Trigonal IrCo4Ag3 from first principles

The starting structure is that of Co (P6_3/mmc), with 3/8 of the Co replaced by Ag and 1/8 of the Co replaced by Ir in one ordered arrangement.

VASP relaxed the cell in PBEsol, with PBE PAW potentials (Co, Ag, Ir), a 450 eV cutoff, Gaussian smearing of 0.1 eV. That geometry also served for TASK (VASP) and r2SCAN (VASP). A copy was also relaxed with the machine-learned potential PET-OMat-S.

Computing times, on virtual CPUs of a shared AMD EPYC server
Method | k-points | One run
PBEsol (VASP) | 16×16×2 | not given
TASK (VASP) | 16×16×2 | not given
r2SCAN (VASP) | 16×16×2 | not given
PET-OMat-S | n/a | under 1 s on 1 CPU
PBEsol+DMFT (w2dynamics) | 18×18×2 | 10 min on 16 CPUs
One run is the wall time to compute the 8-atom cell from scratch, at fixed geometry with those k-points, plus any analysis of its bands, orbitals and charges, which differs between methods. DMFT's k-points and times are for primitive cells, which can have fewer atoms, and one run covers its bands and all the iterations of its loop.

TASK is a meta-GGA for band gaps, whose exchange depends strongly on the kinetic energy density, with LDA correlation. The density of states is a broadened average over interpolated bands, and can be 20% or more from the value at the Fermi level itself. The spins were started parallel, and another order may lie lower.

The crystal is trigonal, P3m1 (No. 156), with a = 2.665 Å, c = 17.318 Å. Its sites are Co 1b (1/3, 2/3, 0.0919), 1c (2/3, 1/3, 0.1971), 1b (1/3, 2/3, 0.3080), 1c (2/3, 1/3, 0.4164); Ag 1c (2/3, 1/3, 0.6746), 1b (1/3, 2/3, 0.8176), 1c (2/3, 1/3, 0.9617); Ir 1b (1/3, 2/3, 0.5327).

At 0 K, PET-OMat-S finds no imaginary vibration at the zone centre. In PBEsol it is unstable against its elements.

Formation energy (eV/atom): PBEsol gives 0.196, PET-OMat-S gives 0.178
Spin moment per atom (μB): PBEsol gives 0.87, TASK gives 1.02, r2SCAN gives 0.99
Volume per atom (Å³): PBEsol gives 13.32, PET-OMat-S gives 13.98
Bulk modulus (GPa): PET-OMat-S gives 149
Density of states at E_F (states/eV per atom): PBEsol gives 0.79, TASK gives 0.65, r2SCAN gives 0.69

It has no band gap in PBEsol, and the states at the Fermi level are mainly Co d and Ir d. Dynamical mean-field theory (PBEsol+DMFT in w2dynamics; U = 7.3 eV and J = 0.88 eV on Co d) describes the paramagnet at 600 K. Such results depend on U and J. The paramagnet is a Fermi liquid. It has a mass enhancement of 2.4 and unscreened d moments of up to 1.0 μB.